Relaxed structures: InGaS2

The amount of Ge in a sheet of InGaS2 was varied, by putting it in place of one Ga atom in cells of 36 and 16 atoms. In each cell the atoms and the in-plane lattice relaxed.

Ge substituting for Ga in a sheet of InGaS2, 11.1% Ge, spin-polarized, relaxed in r2SCAN (our DFT code):
36
Lattice="5.6255 9.7436 0 -11.2509 0 0 0 0 17.9646" pbc="T T F"
S -9.273 1.024 6.51
S -1.977 1.024 6.51
S -5.625 1.081 6.542
S 0 4.449 6.51
S -1.874 7.579 6.542
S 1.874 7.579 6.542
S -7.502 4.329 6.557
S -3.749 4.329 6.557
S -5.625 7.58 6.557
Ge 0 2.165 7.405
Ga -7.476 2.158 7.558
Ga -3.775 2.158 7.558
Ga -5.625 5.413 7.555
Ga -1.881 5.438 7.558
Ga 1.881 5.438 7.558
Ga -3.732 8.643 7.558
Ga 3.732 8.643 7.558
Ga 0 8.661 7.551
In -7.497 2.168 10.181
In -3.754 2.168 10.181
In 0 2.165 10.192
In -5.625 5.413 10.184
In -1.879 5.415 10.181
In 1.879 5.415 10.181
In -3.751 8.657 10.181
In 0 8.661 10.179
In 3.751 8.657 10.181
S -9.369 1.079 11.422
S -5.625 1.081 11.424
S -1.882 1.079 11.422
S -7.501 4.33 11.425
S -3.75 4.33 11.425
S 0 4.338 11.422
S -5.625 7.579 11.425
S -1.874 7.579 11.424
S 1.874 7.579 11.424

Ge substituting for Ga in a sheet of InGaS2, 11.1% Ge, spin-polarized, relaxed in PBEsol (our DFT code):
36
Lattice="5.5762 9.6582 0 -11.1524 0 0 0 0 17.9646" pbc="T T F"
S -9.204 1.021 6.505
S -1.948 1.021 6.505
S -5.576 1.072 6.528
S -7.436 4.292 6.543
S -3.716 4.292 6.543
S 0 4.396 6.505
S -5.576 7.513 6.543
S -1.857 7.513 6.528
S 1.857 7.513 6.528
Ge 0 2.146 7.427
Ga -7.412 2.142 7.565
Ga -3.741 2.142 7.565
Ga -5.576 5.366 7.561
Ga -1.867 5.388 7.565
Ga 1.867 5.388 7.565
Ga -3.702 8.567 7.565
Ga 0 8.585 7.555
Ga 3.702 8.567 7.565
In -7.432 2.149 10.173
In -3.72 2.149 10.173
In 0 2.146 10.191
In -5.576 5.366 10.174
In -1.863 5.366 10.173
In 1.863 5.366 10.173
In -3.719 8.581 10.173
In 0 8.585 10.167
In 3.719 8.581 10.173
S -9.285 1.068 11.436
S -5.576 1.071 11.432
S -1.868 1.068 11.436
S -7.435 4.293 11.436
S -3.718 4.293 11.436
S 0 4.303 11.436
S -5.576 7.512 11.436
S -1.857 7.513 11.432
S 1.857 7.513 11.432

Ge substituting for Ga in a sheet of InGaS2, 25% Ge, relaxed in r2SCAN (our DFT code):
16
Lattice="3.7712 6.5319 0 -7.5424 0 0 0 0 17.9646" pbc="T T F"
S -5.57 1.039 6.523
S -1.972 1.039 6.523
S 0 4.455 6.523
S -3.771 4.355 6.587
Ge 0 2.177 7.404
Ga -3.771 2.162 7.573
Ga -1.873 5.451 7.573
Ga 1.873 5.451 7.573
In -3.771 2.176 10.191
In 0 2.177 10.191
In -1.885 5.444 10.191
In 1.885 5.444 10.191
S -5.652 1.086 11.424
S -1.89 1.086 11.424
S -3.771 4.355 11.416
S 0 4.36 11.424

Ge substituting for Ga in a sheet of InGaS2, 25% Ge, relaxed in PBEsol (our DFT code):
16
Lattice="3.7364 6.4716 0 -7.4728 0 0 0 0 17.9646" pbc="T T F"
S -5.517 1.028 6.509
S -1.956 1.028 6.509
S 0 4.416 6.509
S -3.736 4.314 6.576
Ge 0 2.157 7.408
Ga -3.736 2.145 7.583
Ga -1.857 5.399 7.583
Ga 1.857 5.399 7.583
In -3.736 2.155 10.186
In 0 2.157 10.174
In -1.866 5.394 10.186
In 1.866 5.394 10.186
S -5.603 1.077 11.435
S -1.87 1.077 11.435
S -3.736 4.314 11.429
S 0 4.317 11.435

Ge substituting for Ga in a sheet of InGaS2, 25% Ge, relaxed in LDA (GPAW):
16
Lattice="3.6974 6.4041 0 -7.3948 0 0 0 0 17.9646" pbc="T T F"
S -5.464 1.02 6.524
S -1.931 1.02 6.524
S 0 4.364 6.524
S -3.697 4.269 6.585
Ge 0 2.135 7.424
Ga -3.697 2.127 7.61
Ga -1.842 5.341 7.61
Ga 1.842 5.341 7.61
In -3.697 2.132 10.174
In 0 2.135 10.152
In -1.846 5.338 10.174
In 1.846 5.338 10.174
S -5.547 1.068 11.412
S -1.848 1.068 11.412
S -3.697 4.269 11.409
S 0 4.269 11.412
